Relaxed structures: GeO2

One point defect at a time was put into GeO2: O vacancy; Ge vacancy; O interstitial. The perfect cell has 24 atoms. Its lattice was held, and the atoms relaxed.

A neutral O interstitial in GeO2 (P42/mnm), 24-atom cell, relaxed in r2SCAN (VASP):
25
Lattice="-4.414 4.414 0 -4.414 -4.414 0 4.414 0 5.7563" pbc="T T T"
O -5.756 -1.376 0.031
Ge -4.383 -0.025 0.03
O -7.454 1.261 0.052
O -3.166 1.415 0.126
O -5.709 2.935 0.105
Ge -4.375 4.312 0.158
O -3.517 -0.954 1.415
Ge -2.152 -2.318 1.508
O -5.256 0.753 1.456
O -0.762 0.842 1.53
Ge -2.112 2.181 1.499
O -3.514 3.5 1.569
Ge -4.274 -0.105 2.818
O -1.461 -1.277 2.932
O -2.842 1.247 2.865
O -3.031 -3.103 2.964
Ge 0.002 -0.054 2.964
O -1.278 3.067 2.952
O -0.33 -3.16 3.872
Ge -2.314 -2.175 4.407
O -3.603 -0.87 4.395
O 0.904 -0.896 4.376
O -0.807 0.827 4.378
Ge -2.172 2.155 4.373
O -1.262 -3.769 4.788

A neutral O interstitial in GeO2 (P42/mnm), 24-atom cell, relaxed in PBEsol (VASP):
25
Lattice="-4.426 4.426 0 -4.426 -4.426 0 4.426 0 5.7738" pbc="T T T"
O -5.775 -1.379 0.032
Ge -4.395 -0.024 0.03
O -7.472 1.266 0.052
O -3.173 1.42 0.128
O -5.729 2.944 0.104
Ge -4.386 4.326 0.159
O -3.529 -0.957 1.418
Ge -2.157 -2.328 1.514
O -5.271 0.751 1.46
O -0.761 0.844 1.535
Ge -2.115 2.189 1.503
O -3.528 3.508 1.575
Ge -4.287 -0.11 2.826
O -1.474 -1.279 2.944
O -2.842 1.249 2.874
O -3.04 -3.111 2.973
Ge -0.001 -0.057 2.974
O -1.285 3.076 2.963
O -0.311 -3.167 3.883
Ge -2.327 -2.179 4.422
O -3.617 -0.873 4.411
O 0.906 -0.896 4.39
O -0.807 0.829 4.391
Ge -2.18 2.16 4.387
O -1.259 -3.774 4.79
